Relaxed structures: IrBr3

Sheets with different numbers of (001) layers were taken from layered IrBr3, stacked as in the bulk. Each sheet stands free in vacuum, and its atoms and in-plane lattice relaxed.

IrBr3 (C2/m), relaxed in r2SCAN+D3(BJ):
{"group": "C2/m", "cell": {"a": 6.361, "b": 11.021, "c": 6.343, "beta": 108.36}, "sites": [["Br", "4i", 0.2219, 0, 0.2323], ["Br", "8j", 0.2471, 0.3249, 0.2303], ["Ir", "4g", 0, 0.1666, 0]]}

IrBr3 (C2/m), relaxed in PBE+D3(BJ):
{"group": "C2/m", "cell": {"a": 6.379, "b": 11.058, "c": 6.281, "beta": 108.4}, "sites": [["Br", "4i", 0.2226, 0, 0.234], ["Br", "8j", 0.2465, 0.3252, 0.2321], ["Ir", "4g", 0, 0.1666, 0]]}

A sheet of IrBr3 (C2/m), 1 layer, relaxed in r2SCAN+D3(BJ):
8
Lattice="6.3634 -0.0021 0 -3.1798 5.5119 0 0 0 15.7895" pbc="T T F"
Br -0.474 0.821 6.499
Br 2.54 2.755 6.499
Br -0.472 4.69 6.499
Ir 1.591 0.918 7.895
Ir 1.592 4.592 7.895
Br 3.656 0.82 9.29
Br 0.644 2.755 9.29
Br -2.706 4.691 9.29

A sheet of IrBr3 (C2/m), 1 layer, relaxed in PBE+D3(BJ):
8
Lattice="6.3814 -0.0021 0 -3.1888 5.5275 0 0 0 15.7895" pbc="T T F"
Br -0.477 0.827 6.5
Br 2.55 2.762 6.5
Br -0.476 4.7 6.5
Ir 1.596 0.921 7.895
Ir 1.597 4.605 7.895
Br 3.668 0.825 9.29
Br 0.642 2.763 9.29
Br -2.712 4.701 9.29

A sheet of IrBr3 (C2/m), 2 layers, relaxed in r2SCAN+D3(BJ):
16
Lattice="6.3625 -0.0017 0 -3.179 5.5105 0 0 0 21.7491" pbc="T T F"
Br -0.471 0.817 6.458
Br 2.543 2.749 6.46
Br -0.469 4.684 6.46
Ir 1.593 0.914 7.855
Ir 1.595 4.588 7.855
Br 3.66 0.82 9.243
Br 0.641 2.751 9.243
Br -2.704 4.686 9.252
Br 1.715 0.891 12.506
Br -1.464 2.537 12.497
Br 1.554 4.47 12.506
Ir 3.782 0.797 13.895
Ir 0.601 2.634 13.895
Br -0.517 0.896 15.291
Br 2.665 2.538 15.289
Br -0.347 4.472 15.289

A sheet of IrBr3 (C2/m), 2 layers, relaxed in PBE+D3(BJ):
16
Lattice="6.3817 -0.0012 0 -3.1882 5.5264 0 0 0 21.7491" pbc="T T F"
Br -0.475 0.823 6.489
Br 2.555 2.757 6.49
Br -0.472 4.694 6.49
Ir 1.598 0.917 7.885
Ir 1.6 4.601 7.885
Br 3.673 0.827 9.269
Br 0.639 2.759 9.269
Br -2.709 4.695 9.279
Br 1.718 0.89 12.48
Br -1.471 2.549 12.47
Br 1.564 4.484 12.48
Ir 3.793 0.8 13.865
Ir 0.602 2.642 13.865
Br -0.516 0.895 15.26
Br 2.674 2.549 15.259
Br -0.352 4.486 15.259
